Relaxed structures from a DFT study of interstitial C in As2Te3 (C2/m)

They can include metastable forms and reference structures, such as a clean host or a free molecule. Learned potentials proposed many of the starting structures, and made any amorphous part.

A periodic cell (As40CTe60), relaxed in r2SCAN+rVV10:
101
Lattice="-14.6132 0 -0.0479 -6.4507 10.0542 -9.9761 -6.4507 -10.0542 -9.9761" pbc="T T T"
Te -14.777 -0.039 -19.557
As -17.338 0.006 -18.558
Te -19.984 -0.018 -17.137
Te -12.743 2.437 -17.066
Te -12.472 -2.148 -16.971
Te -23.932 -0.143 -16.716
Te -16.43 -2.013 -16.613
Te -16.471 2.006 -16.612
C -11.304 -0.604 -16.22
As -11.459 -4.218 -15.552
As -18.877 -2.008 -15.608
As -18.934 2.008 -15.643
As -11.554 4.294 -15.553
As -12.428 0.522 -15.29
As -22.569 1.974 -14.464
As -15.131 -4.053 -14.401
As -22.459 -2.04 -14.395
As -15.191 0.015 -14.393
As -15.2 4.018 -14.408
Te -17.564 -4.052 -13.386
Te -10.389 1.973 -13.394
Te -17.633 4.023 -13.39
Te -10.167 -6.114 -13.276
Te -10.273 -2.06 -13.316
Te -17.662 -0.029 -13.345
Te -10.233 6.081 -13.313
Te -21.401 3.959 -12.97
Te -14.029 -6.044 -12.881
Te -21.324 -4.028 -12.872
Te -14.087 -2.008 -12.903
Te -21.431 0.014 -12.929
Te -14.061 6.018 -12.908
Te -14.177 2.047 -12.808
As -16.676 -2.004 -11.483
As -16.748 1.973 -11.463
As -16.666 5.961 -11.483
As -9.269 -8.04 -11.354
As -16.651 -6.051 -11.404
As -9.344 -3.98 -11.432
As -9.395 -0.03 -11.429
As -9.369 4.016 -11.396
As -9.291 8.053 -11.359
Te -19.18 -6.006 -10.353
Te -19.207 -2.012 -10.352
Te -19.192 5.95 -10.389
Te -11.836 -8.055 -10.327
Te -11.882 -4.032 -10.343
Te -11.931 -0.005 -10.323
Te -19.27 1.994 -10.302
Te -11.905 4.049 -10.318
Te -11.848 8.052 -10.318
Te -15.698 3.974 -9.75
Te -15.64 7.984 -9.771
Te -15.716 -8.063 -9.677
Te -8.342 -6.003 -9.651
Te -15.678 -3.996 -9.723
Te -8.393 -1.972 -9.694
Te -15.718 0.008 -9.746
Te -8.415 1.995 -9.701
Te -8.359 5.968 -9.673
As -18.113 7.911 -8.72
As -18.246 -8.04 -8.589
As -10.885 -6.009 -8.614
As -18.189 -3.949 -8.637
As -10.94 -1.988 -8.609
As -18.238 0.012 -8.63
As -10.946 2.008 -8.604
As -18.211 3.954 -8.626
As -10.916 6.029 -8.59
Te -13.529 -6.032 -7.187
Te -13.533 -2.003 -7.171
Te -13.543 2.011 -7.153
Te -13.502 6.038 -7.158
Te -6.196 -3.85 -7.102
Te -6.224 0.027 -7.097
Te -6.196 3.969 -7.102
Te -17.289 -5.993 -6.675
Te -10.01 -4.01 -6.664
Te -17.267 -1.975 -6.694
Te -10.029 0.003 -6.683
Te -17.295 1.973 -6.692
Te -10.009 3.993 -6.658
Te -17.212 5.929 -6.687
As -12.458 -4.023 -5.669
As -12.459 0 -5.651
As -12.451 4.018 -5.651
As -5.084 -1.908 -5.591
As -5.117 1.985 -5.602
As -15.973 -4.03 -4.437
As -8.659 -2.008 -4.415
As -8.655 1.996 -4.386
As -15.888 3.976 -4.358
As -15.872 -0.019 -4.341
Te -11.105 -2.01 -3.423
Te -11.099 1.992 -3.38
Te -3.711 0.005 -3.312
Te -14.84 -2.051 -2.875
Te -7.58 -0.012 -2.885
Te -14.801 1.975 -2.814
As -10.212 -0.028 -1.471
Te -12.723 -0.057 -0.356

A periodic cell (As20CTe30), relaxed in r2SCAN+rVV10:
51
Lattice="-0.8559 0 9.9521 7.3066 -10.0542 0.0239 7.3066 10.0542 0.0239" pbc="T T T"
Te 5.459 2.024 0.326
Te 5.46 6.017 0.336
Te 5.503 -6.006 0.365
Te 5.365 -1.975 0.389
Te 12.771 -0.009 0.412
As 10.233 -3.996 1.358
As 2.84 -1.996 1.39
As 2.991 2.112 1.361
As 10.3 4.009 1.436
As 10.264 -0.029 1.462
Te 7.551 -3.949 2.781
Te 7.544 0.003 2.821
Te 7.605 3.823 2.781
Te 7.441 7.612 2.813
Te 7.68 -7.858 2.86
Te 3.754 -4.029 3.433
Te 3.448 0.11 3.356
Te 3.825 4.083 3.387
Te 11.049 -2.013 3.463
Te 11.15 1.969 3.479
C 1.445 0.584 3.632
As 8.675 -5.812 4.294
As 8.564 -1.979 4.282
As 8.658 1.913 4.319
As 8.585 5.76 4.296
As 0.335 -0.559 4.567
As 5.211 -6.004 5.684
As 5.163 -1.988 5.723
As 12.305 0 5.658
As 5.162 1.993 5.712
As 5.234 6.034 5.763
Te 2.689 -1.988 6.608
Te 2.712 2.032 6.64
Te 10.073 -4.002 6.67
Te 10.087 4.034 6.678
Te 9.912 0.03 6.819
Te 6.219 -8.08 7.052
Te 6.263 -3.974 7.146
Te 6.156 -0.004 7.226
Te 6.254 3.973 7.172
Te 6.132 8.084 7.231
As 3.629 3.988 8.51
As 3.648 -3.999 8.571
As 10.91 -1.981 8.606
As 3.538 0.013 8.555
As 10.974 1.99 8.598
Te 8.42 -5.979 9.604
Te 8.375 -1.987 9.72
Te 1.033 0.041 9.662
Te 8.469 2.014 9.698
Te 8.445 5.96 9.663

A periodic cell (As40CTe60), relaxed in r2SCAN+rVV10:
101
Lattice="-14.6132 0 -0.0479 -6.4507 10.0542 -9.9761 -6.4507 -10.0542 -9.9761" pbc="T T T"
Te -14.778 0.006 -19.524
As -17.342 -0.009 -18.538
Te -19.996 0.02 -17.096
Te -12.726 -2.448 -17.049
Te -12.491 2.191 -17.016
Te -24.004 0.119 -16.694
Te -16.478 -2.018 -16.59
Te -16.439 2.016 -16.571
C -11.387 0.602 -16.265
As -18.935 -2.009 -15.613
As -18.895 2.023 -15.583
As -11.539 -4.297 -15.491
As -11.452 4.221 -15.542
As -12.529 -0.502 -15.316
As -15.169 -4.028 -14.381
As -22.535 -2.026 -14.43
As -15.271 0.007 -14.445
As -22.497 2.004 -14.387
As -15.149 4.027 -14.387
Te -17.619 -4.04 -13.372
Te -17.578 4.055 -13.351
Te -10.211 -6.101 -13.286
Te -10.354 -1.999 -13.348
Te -17.714 0.007 -13.327
Te -10.301 2.034 -13.292
Te -10.181 6.093 -13.277
Te -14.046 -6.027 -12.882
Te -21.38 -3.995 -12.949
Te -21.439 -0.022 -12.899
Te -14.116 1.988 -12.902
Te -21.343 3.98 -12.867
Te -14.182 -2.032 -12.828
Te -14.029 6.019 -12.848
As -16.635 -5.989 -11.463
As -16.731 -2.002 -11.465
As -16.705 1.975 -11.459
As -9.365 -4.003 -11.405
As -9.389 0.004 -11.408
As -9.363 3.953 -11.418
As -16.648 6.003 -11.383
As -9.261 -8.071 -11.325
As -9.274 8.01 -11.331
Te -19.164 -5.957 -10.384
Te -11.823 -8.042 -10.296
Te -11.888 -4.04 -10.308
Te -19.261 -2.006 -10.3
Te -11.937 -0.002 -10.31
Te -19.228 2.015 -10.304
Te -11.893 4.024 -10.326
Te -19.181 5.976 -10.33
Te -11.842 8.056 -10.308
Te -15.63 -7.989 -9.739
Te -15.685 -3.968 -9.728
Te -8.406 -1.991 -9.678
Te -15.72 -0.015 -9.735
Te -8.396 1.976 -9.671
Te -15.678 3.982 -9.7
Te -8.338 -5.976 -9.645
Te -8.355 5.975 -9.636
Te -15.711 8.057 -9.647
As -18.106 -7.89 -8.694
As -10.892 -5.987 -8.59
As -18.197 -3.934 -8.62
As -10.936 -1.977 -8.586
As -18.238 -0.007 -8.621
As -10.936 2 -8.586
As -18.186 3.959 -8.592
As -10.897 6 -8.612
As -18.245 8.057 -8.586
Te -13.536 6.032 -7.169
Te -13.491 -6.016 -7.142
Te -6.177 -3.947 -7.063
Te -13.53 -2.002 -7.122
Te -6.21 -0.02 -7.061
Te -13.533 2.009 -7.143
Te -6.189 3.862 -7.052
Te -17.203 -5.956 -6.673
Te -17.271 -1.992 -6.678
Te -10.021 0.001 -6.669
Te -17.26 1.952 -6.657
Te -10.021 4.004 -6.658
Te -9.993 -3.986 -6.638
Te -17.277 5.977 -6.619
As -12.431 -4.009 -5.624
As -5.084 -1.964 -5.564
As -12.449 0.014 -5.622
As -5.078 1.915 -5.554
As -12.462 4.035 -5.644
As -15.902 -4.013 -4.355
As -8.643 -2.026 -4.363
As -8.652 1.991 -4.382
As -15.964 3.993 -4.427
As -15.86 -0.014 -4.319
Te -11.089 -1.998 -3.358
Te -11.098 2.009 -3.388
Te -3.699 -0.011 -3.287
Te -7.574 -0.002 -2.857
Te -14.821 2.024 -2.85
Te -14.808 -2.024 -2.796
As -10.202 -0.016 -1.448
Te -12.721 0.031 -0.353

A periodic cell (As20CTe30), relaxed in r2SCAN+rVV10:
51
Lattice="-0.8559 0 9.9521 7.3066 -10.0542 0.0239 7.3066 10.0542 0.0239" pbc="T T T"
Te 5.386 -6.125 0.343
Te 5.599 -2.215 0.288
Te 12.514 -0.004 0.395
Te 5.361 6.098 0.386
Te 5.433 2.012 0.476
As 3.058 -1.91 1.134
As 10.123 -3.917 1.415
As 10.022 0.021 1.373
As 10.184 4.003 1.414
As 3.066 2.172 1.766
Te 7.418 4.087 2.62
Te 7.561 8.151 2.628
Te 7.333 0.024 2.778
Te 7.578 -7.952 2.95
Te 7.452 -4.046 2.869
Te 3.701 -4.031 3.415
Te 10.882 -1.958 3.382
Te 3.76 0.018 3.448
Te 10.838 1.989 3.358
Te 3.687 4.135 3.509
As 8.46 6.076 4.116
As 1.244 -0.026 4.236
As 8.348 2.09 4.183
As 8.42 -1.961 4.262
As 8.531 -5.923 4.472
As 5.006 -5.976 5.456
As 5.429 -2.015 5.78
As 12.639 -0.04 5.77
As 5.183 1.95 5.84
As 5.357 6.044 5.888
Te 2.901 -2.098 6.536
Te 10.115 -0.013 6.522
Te 10.146 -4.033 6.603
Te 9.933 4.006 6.574
Te 2.728 1.931 6.763
Te 6.225 -7.958 7.065
Te 6.292 -4.203 7.052
Te 6.395 -0.021 7.256
Te 6.258 3.962 7.326
Te 6.343 8.111 7.359
As 3.655 -4.155 8.518
As 10.834 2.012 8.467
As 10.872 -1.995 8.57
As 3.477 -0.308 8.552
As 3.588 3.939 8.719
Te 8.332 -2.047 9.557
C 1.93 -0.592 9.649
Te 8.307 2.046 9.582
Te 8.432 6.043 9.56
Te 0.352 0.645 9.7
Te 8.369 -6.053 9.751

A periodic cell (As40CTe60), relaxed in r2SCAN+rVV10:
101
Lattice="-14.6132 0 -0.0479 -6.4507 10.0542 -9.9761 -6.4507 -10.0542 -9.9761" pbc="T T T"
Te -14.774 -0.025 -19.619
As -17.321 0.017 -18.516
Te -19.91 0.043 -17.078
Te -12.608 -2.021 -17.035
Te -12.599 1.977 -16.957
Te -16.387 -1.967 -16.586
Te -23.679 -0.028 -16.604
Te -16.408 2.023 -16.601
As -18.844 2.058 -15.563
As -11.54 -4.012 -15.529
As -18.812 -1.932 -15.55
As -11.492 -0.037 -15.499
As -11.472 3.923 -15.406
As -15.268 4.194 -14.497
As -22.375 -2.025 -14.387
As -15.007 0 -14.281
As -22.45 1.921 -14.33
As -14.961 -3.984 -14.2
Te -17.498 0 -13.373
Te -10.204 -6.088 -13.328
Te -17.462 -4.001 -13.326
Te -10.202 -2.082 -13.333
Te -10.286 1.952 -13.289
Te -17.612 4.054 -13.301
Te -10.275 6.039 -13.303
Te -21.303 -4.099 -12.927
Te -21.198 -0.043 -12.948
Te -14.021 2.05 -12.856
Te -21.393 4 -12.871
Te -14.092 6.06 -12.914
Te -14.01 -6.056 -12.797
Te -13.954 -1.955 -12.698
As -9.283 -4.179 -11.51
As -9.272 -8.107 -11.379
As -16.589 -6.063 -11.357
As -16.645 2.045 -11.449
As -9.349 4.072 -11.443
As -16.629 6.071 -11.402
As -9.306 8.067 -11.392
As -16.644 -2.041 -11.308
As -9.286 -0.213 -11.049
Te -11.827 -4.121 -10.425
Te -19.226 2.027 -10.377
Te -11.835 -8.03 -10.264
Te -19.155 -6.059 -10.27
Te -19.195 -2.073 -10.343
Te -11.878 4.189 -10.26
Te -19.185 6.062 -10.312
Te -11.869 8.096 -10.29
Te -12.488 0.555 -10.167
C -10.893 -0.658 -10.101
Te -8.302 -6.087 -9.659
Te -15.693 4.016 -9.664
Te -8.349 6.056 -9.678
Te -15.647 8.05 -9.667
Te -15.649 -8.044 -9.64
Te -15.671 -4.011 -9.598
Te -8.163 -2.22 -9.628
Te -15.818 -0.001 -9.567
Te -8.414 2.066 -9.583
As -10.782 -2.132 -8.877
As -18.357 0.035 -8.657
As -18.201 -8.069 -8.567
As -10.822 -6.092 -8.57
As -18.232 4.043 -8.603
As -10.88 6.182 -8.572
As -18.191 8.05 -8.574
As -18.218 -4.072 -8.505
As -10.874 2.355 -8.528
Te -13.466 -1.943 -7.175
Te -13.471 -5.99 -7.139
Te -6.38 -0.017 -7.087
Te -6.253 4.056 -7.1
Te -13.49 6.107 -7.096
Te -6.212 -4.096 -7.018
Te -13.581 2.116 -6.975
Te -17.42 1.973 -6.669
Te -17.284 5.982 -6.672
Te -17.259 -6.051 -6.623
Te -17.386 -1.984 -6.607
Te -9.993 4.105 -6.59
Te -9.911 -4.025 -6.492
Te -9.959 0.076 -6.532
As -12.439 -3.95 -5.655
As -5.24 -2.01 -5.594
As -12.432 0.048 -5.605
As -5.269 2 -5.643
As -12.44 4.142 -5.545
As -16.022 -4.048 -4.46
As -8.768 1.95 -4.467
As -15.936 3.949 -4.461
As -8.752 -1.947 -4.435
As -16.027 -0.045 -4.444
Te -11.144 -1.98 -3.309
Te -3.828 0.014 -3.304
Te -11.137 2.044 -3.296
Te -14.93 -2.029 -2.938
Te -7.632 0.04 -2.9
Te -14.893 1.953 -2.919
As -10.174 0.002 -1.417
Te -12.722 0.001 -0.307

A periodic cell (As40CTe60, charge +1, atomic moments summing to 0.6 μB), relaxed in r2SCAN+rVV10:
101
Lattice="-14.6132 0 -0.0479 -6.4507 10.0542 -9.9761 -6.4507 -10.0542 -9.9761" pbc="T T T"
Te -14.766 -0.026 -19.613
As -17.309 0.002 -18.55
Te -12.76 -1.922 -17.228
Te -19.928 0.008 -17.116
Te -12.658 2.055 -17.092
Te -23.76 0.009 -16.69
Te -16.396 -2.014 -16.608
Te -16.419 2.016 -16.634
As -11.609 0.013 -15.656
As -18.84 -1.991 -15.597
As -18.862 2.008 -15.606
As -11.537 4.015 -15.532
As -12.298 -3.899 -15.423
C -10.428 -3.656 -15.147
As -22.119 -2.076 -14.409
As -22.426 1.946 -14.379
As -15.157 -4.014 -14.29
As -15.099 -0.017 -14.337
As -15.071 4.004 -14.337
Te -10.111 -2.166 -13.665
Te -10.15 -6.057 -13.263
Te -17.59 -4.007 -13.322
Te -17.546 0.018 -13.333
Te -10.263 1.945 -13.338
Te -17.516 4.009 -13.332
Te -10.23 6.015 -13.315
Te -21.347 3.96 -12.889
Te -13.995 6.024 -12.857
Te -14.045 -6.039 -12.815
Te -21.219 -4.056 -12.816
Te -14.028 -2.002 -12.818
Te -21.31 -0.028 -12.835
Te -14.017 1.986 -12.823
As -9.327 -8.061 -11.416
As -16.66 -6.028 -11.385
As -16.661 -2.004 -11.355
As -16.613 1.996 -11.39
As -9.376 4.002 -11.43
As -16.604 5.989 -11.404
As -9.296 -4.079 -11.296
As -9.269 8.004 -11.333
As -9.318 0.027 -11.206
Te -11.852 -8.06 -10.318
Te -19.196 -6.015 -10.307
Te -11.838 -4.022 -10.311
Te -19.18 -1.975 -10.269
Te -11.883 4.023 -10.288
Te -19.132 5.992 -10.32
Te -11.83 8.028 -10.29
Te -11.878 -0.011 -10.249
Te -19.148 2.039 -10.249
Te -15.676 -8.043 -9.679
Te -15.67 -4.028 -9.671
Te -15.642 -0.01 -9.667
Te -8.379 1.97 -9.651
Te -15.606 4.015 -9.689
Te -8.328 5.965 -9.676
Te -15.652 8.045 -9.69
Te -8.349 -6.034 -9.621
Te -8.354 -2.013 -9.561
As -18.206 -8.047 -8.591
As -10.913 -6.052 -8.557
As -18.221 -4.018 -8.578
As -18.132 4.046 -8.553
As -10.879 6.045 -8.568
As -18.178 8.046 -8.623
As -10.914 -2.015 -8.509
As -18.175 0.034 -8.544
As -10.957 2.039 -8.516
Te -13.497 -6.039 -7.135
Te -6.177 -4.015 -7.062
Te -13.499 -2.017 -7.083
Te -13.462 2.026 -7.07
Te -6.12 4.022 -7.079
Te -13.427 6.041 -7.128
Te -6.14 0.042 -7.032
Te -17.278 -6.055 -6.665
Te -9.932 3.999 -6.652
Te -9.992 -4.041 -6.62
Te -17.264 -2.028 -6.622
Te -9.983 -0.015 -6.619
Te -17.211 2.013 -6.631
Te -17.054 6.086 -6.593
As -12.43 -4.039 -5.597
As -5.091 -2.006 -5.568
As -12.394 -0.011 -5.551
As -12.353 4.055 -5.573
As -5.008 2.025 -5.51
As -15.954 -4.069 -4.418
As -8.642 -2.029 -4.387
As -15.918 -0.044 -4.38
As -8.644 2.01 -4.369
As -15.861 3.994 -4.347
Te -11.084 -2.031 -3.371
Te -11.094 2.009 -3.378
Te -3.752 -0.014 -3.321
Te -14.857 -2.065 -2.896
Te -7.571 -0.015 -2.872
Te -14.834 1.958 -2.839
As -10.172 -0.02 -1.442
Te -12.71 -0.032 -0.362

A periodic cell (As20CTe30, charge +1, atomic moments summing to 0.6 μB), relaxed in r2SCAN+rVV10:
51
Lattice="-0.8559 0 9.9521 7.3066 -10.0542 0.0239 7.3066 10.0542 0.0239" pbc="T T T"
Te 5.399 -6.023 0.345
Te 5.402 5.982 0.333
Te 5.423 -1.964 0.363
Te 12.7 0.029 0.386
Te 5.417 2.048 0.384
As 2.851 -1.906 1.248
As 10.119 -4.104 1.407
As 2.86 1.998 1.381
As 10.16 -0.006 1.472
As 10.047 4.073 1.486
Te 7.235 8.157 2.296
Te 7.451 -8.025 2.654
Te 7.537 -4.089 2.719
Te 7.505 4.504 2.888
Te 7.565 -0.022 2.962
Te 3.654 4.014 3.32
Te 10.992 -2.065 3.368
Te 3.473 0.004 3.403
Te 11.056 2.029 3.403
C 7.836 6.497 3.422
Te 4.11 -3.998 3.45
As 0.946 -0.073 4.034
As 8.49 -6.1 4.242
As 8.552 -2.123 4.295
As 8.829 1.638 4.675
As 9.095 6.076 4.761
As 5.114 -6.023 5.622
As 5.205 -2.116 5.614
As 12.41 0.011 5.668
As 5.321 2.036 5.694
As 5.132 6.057 5.684
Te 9.848 -0.034 6.537
Te 2.828 1.991 6.545
Te 2.755 -1.959 6.579
Te 9.989 -4.039 6.65
Te 10.005 3.961 6.75
Te 6.149 -8.113 7.125
Te 6.249 -4.067 7.108
Te 6.293 -0.002 7.128
Te 6.155 8.084 7.101
Te 6.224 4.079 7.174
As 3.494 3.975 8.441
As 3.625 -4.011 8.57
As 3.768 0.087 8.593
As 10.888 2.102 8.649
As 10.887 -2.105 8.751
Te 1.164 0.016 9.522
Te 8.298 -6.078 9.566
Te 8.399 6.078 9.574
Te 8.33 -1.989 9.682
Te 8.316 2.115 9.765

A periodic cell (As20CTe30, charge +1, atomic moments summing to 0.6 μB), relaxed in r2SCAN+rVV10:
51
Lattice="-0.8559 0 9.9521 7.3066 -10.0542 0.0239 7.3066 10.0542 0.0239" pbc="T T T"
Te 5.722 1.856 0.186
Te 5.367 -2.081 0.373
Te 5.398 -5.99 0.516
Te 12.694 0.083 0.505
Te 5.548 6.347 0.74
As 3.068 2.013 1.288
As 9.937 0.232 1.408
As 2.802 -2.024 1.455
As 10.134 4.109 1.513
As 10.27 -3.992 1.628
Te 7.4 0.071 2.589
Te 7.372 4.059 2.599
Te 7.725 -8.121 2.796
Te 7.56 -4.118 2.849
Te 7.47 8.15 2.85
Te 3.867 -0.071 3.278
Te 3.8 3.992 3.376
Te 3.518 -4.045 3.459
Te 10.779 2.02 3.51
Te 11.009 -1.963 3.609
As 8.235 2.064 4.142
As 8.275 6.044 4.199
As 8.643 -6.108 4.311
As 8.494 -2.287 4.529
As 1.543 0.196 4.479
As 4.777 6.393 5.359
As 5.234 1.649 5.524
As 5.297 -2.224 5.69
As 5.422 -6.116 5.823
As 12.61 0.101 5.857
Te 9.606 -3.836 6.43
Te 2.773 1.883 6.463
Te 2.794 -2.158 6.58
Te 10.237 3.955 6.62
Te 10.133 0.086 6.757
Te 6.174 7.986 7.03
Te 6.281 -0.194 7.098
Te 6.159 3.599 7.111
Te 6.318 -4.084 7.314
Te 6.418 -8.043 7.385
As 3.561 -0.272 8.466
As 3.577 -4.123 8.623
C 4.698 3.244 8.568
As 3.73 4.858 8.649
As 10.857 -1.694 8.739
As 10.997 2.091 8.703
Te 8.663 -5.95 9.632
Te 1.105 -0.064 9.591
Te 8.402 2.105 9.596
Te 8.347 5.982 9.606
Te 8.349 -1.952 9.745

A periodic cell (As20CTe30, charge +3, atomic moments summing to 0.6 μB), relaxed in r2SCAN+rVV10:
51
Lattice="-0.8559 0 9.9521 7.3066 -10.0542 0.0239 7.3066 10.0542 0.0239" pbc="T T T"
Te 5.36 2.044 0.291
Te 5.213 -6.003 0.405
Te 5.374 -1.893 0.432
Te 5.359 5.977 0.428
Te 12.484 0.022 0.453
As 9.903 -0.176 1.295
As 2.88 2.033 1.285
As 9.96 4.264 1.318
As 10.113 -4.094 1.537
As 2.812 -1.887 1.502
Te 7.441 -4.048 2.812
Te 7.442 8.111 2.8
Te 7.591 -8.02 2.907
Te 7.33 0.026 2.938
Te 7.357 4.051 2.937
Te 3.597 -4.02 3.298
Te 10.878 -1.953 3.317
Te 3.631 0.025 3.389
Te 12.159 2.042 3.391
Te 3.635 4.052 3.383
As 9.047 2.029 3.713
As 8.421 -2.018 4.28
As 8.443 6.093 4.281
As 8.513 -5.886 4.421
As 1.192 -0.092 4.382
C 9.468 2.031 5.564
As 5.3 -6.151 5.697
As 12.601 0.135 5.732
As 5.331 -2.005 5.804
As 5.341 2.035 5.751
As 5.304 6.076 5.789
Te 9.933 0.184 6.434
Te 9.947 3.877 6.43
Te 2.831 2.038 6.547
Te 10.077 -3.933 6.603
Te 2.793 -2.048 6.58
Te 6.261 -8.034 7.301
Te 6.253 -4.018 7.307
Te 6.262 0.034 7.297
Te 6.249 4.049 7.287
Te 6.232 8.074 7.31
As 3.51 0.055 8.507
As 3.491 4.018 8.504
As 3.653 -3.822 8.71
As 10.927 -2.156 8.746
As 10.761 2.03 8.757
Te 8.288 -6.015 9.607
Te 8.285 -2.094 9.577
Te 0.996 0.025 9.58
Te 8.216 2.041 9.594
Te 8.318 6.155 9.586

A periodic cell (As40CTe60, charge +3, atomic moments summing to 0.6 μB), relaxed in r2SCAN+rVV10:
101
Lattice="-14.6132 0 -0.0479 -6.4507 10.0542 -9.9761 -6.4507 -10.0542 -9.9761" pbc="T T T"
Te -14.725 -0.058 -19.72
As -17.195 -0.034 -18.636
Te -12.612 -1.982 -17.059
Te -12.605 2.007 -17.131
Te -19.871 -0.018 -16.954
Te -15.955 2.008 -16.76
Te -23.731 0.019 -16.656
Te -16.324 -2.026 -16.584
As -18.473 2.012 -15.968
As -11.579 4.003 -15.563
As -11.561 -3.969 -15.497
As -18.735 -2.059 -15.522
As -11.542 0.031 -15.543
As -15.065 -3.985 -14.324
As -22.382 -1.979 -14.346
As -14.996 0.05 -14.294
As -22.322 1.991 -14.31
As -14.996 3.94 -14.305
C -18.253 2.008 -14.086
Te -17.579 3.847 -13.37
Te -10.218 -6.018 -13.303
Te -17.489 -3.983 -13.27
Te -10.227 -1.973 -13.316
Te -17.583 0.172 -13.349
Te -10.188 2.012 -13.337
Te -10.223 5.99 -13.328
Te -21.32 -4.006 -12.884
Te -13.98 -6.016 -12.808
Te -13.979 -1.959 -12.82
Te -21.31 -0.006 -12.796
Te -13.935 1.997 -12.758
Te -21.308 4.002 -12.809
Te -13.985 5.955 -12.827
As -9.265 -8.055 -11.475
As -16.572 -6.068 -11.41
As -9.257 -3.979 -11.396
As -9.263 7.969 -11.404
As -9.31 0.01 -11.339
As -9.303 3.991 -11.336
As -16.575 -2.107 -11.164
As -16.566 6.107 -11.151
As -16.555 2.009 -11.078
Te -11.783 -8.049 -10.299
Te -19.146 -6.039 -10.348
Te -19.141 -2.009 -10.263
Te -19.138 6.028 -10.259
Te -11.804 8.039 -10.251
Te -11.802 -4.019 -10.249
Te -11.837 0.006 -10.236
Te -19.136 2.016 -10.197
Te -11.835 4.017 -10.236
Te -15.612 -8.054 -9.657
Te -8.28 -5.997 -9.731
Te -8.299 5.998 -9.653
Te -15.625 -4.05 -9.58
Te -8.308 -1.985 -9.646
Te -8.33 2.009 -9.623
Te -15.63 8.064 -9.588
Te -15.635 -0.003 -9.495
Te -15.633 4.024 -9.481
As -10.759 -5.992 -8.655
As -18.166 -8.037 -8.642
As -18.236 -4.099 -8.539
As -10.829 -1.988 -8.518
As -18.242 -0.035 -8.463
As -10.868 2.018 -8.519
As -18.239 4.067 -8.455
As -10.823 6.022 -8.526
As -18.235 8.134 -8.541
Te -6.172 -4.034 -7.105
Te -13.432 -1.998 -7.055
Te -13.449 2.014 -7.051
Te -13.426 6.03 -7.066
Te -13.431 -6.005 -6.978
Te -6.162 0.006 -7.034
Te -6.162 4.041 -7.031
Te -17.304 -6.066 -6.686
Te -9.881 -4.01 -6.599
Te -17.294 -2.042 -6.608
Te -9.919 0.001 -6.574
Te -17.289 2.009 -6.565
Te -9.92 4.015 -6.577
Te -17.291 6.06 -6.596
As -12.358 0.007 -5.557
As -12.359 4.031 -5.565
As -12.294 -3.963 -5.537
As -5.118 -2.044 -5.536
As -5.103 2.024 -5.483
As -15.97 -0.037 -4.46
As -15.967 4.034 -4.455
As -15.929 -4.081 -4.383
As -8.62 -2.076 -4.354
As -8.575 1.998 -4.346
Te -11.04 -2.058 -3.295
Te -3.772 -0.023 -3.335
Te -11.019 2.006 -3.314
Te -14.872 1.996 -2.966
Te -14.876 -2.051 -2.916
Te -7.536 -0.039 -2.831
As -10.136 0.012 -1.435
Te -12.702 -0.004 -0.37

A periodic cell (As20CTe30, charge +3, atomic moments summing to 0.6 μB), relaxed in r2SCAN+rVV10:
51
Lattice="-0.8559 0 9.9521 7.3066 -10.0542 0.0239 7.3066 10.0542 0.0239" pbc="T T T"
Te 5.242 1.93 0.319
Te 5.427 -5.947 0.392
Te 5.392 -2.048 0.422
Te 12.768 0.069 0.392
Te 5.275 5.985 0.585
As 9.624 -4.17 1.083
As 2.693 1.752 1.296
As 2.827 -2.116 1.393
As 10.193 4.1 1.441
As 10.262 0.228 1.496
C 11.154 -3.947 2.304
Te 7.38 7.984 2.604
Te 7.485 3.965 2.676
Te 7.454 -7.94 2.916
Te 7.634 -0.053 2.901
Te 7.708 -3.969 3.024
Te 3.505 0.06 3.341
Te 3.922 4.156 3.331
Te 3.555 -4.019 3.41
Te 11.363 -2.082 3.511
Te 11.022 2.038 3.466
As 0.993 -0.039 4.178
As 8.331 6.014 4.172
As 8.515 2.042 4.282
As 8.785 -5.98 4.446
As 8.834 -1.967 4.468
As 12.537 -0.184 5.698
As 5.414 -5.948 5.792
As 5.404 -2.016 5.782
As 5.49 1.978 5.786
As 5.146 5.938 5.78
Te 2.927 1.943 6.434
Te 2.886 -2.025 6.503
Te 9.962 -4.044 6.638
Te 10.212 4.03 6.625
Te 10.128 -0.023 6.694
Te 6.445 -8.018 7.197
Te 6.237 7.948 7.194
Te 6.359 -3.985 7.332
Te 6.351 -0.055 7.352
Te 6.217 3.983 7.358
As 3.319 3.735 8.411
As 3.633 -4.025 8.52
As 3.653 -0.17 8.615
As 11.029 2.137 8.611
As 10.917 -1.898 8.731
Te 7.981 -6.449 9.201
Te 1.04 -0.169 9.539
Te 8.459 2.026 9.644
Te 8.389 5.994 9.604
Te 8.336 -1.922 9.716
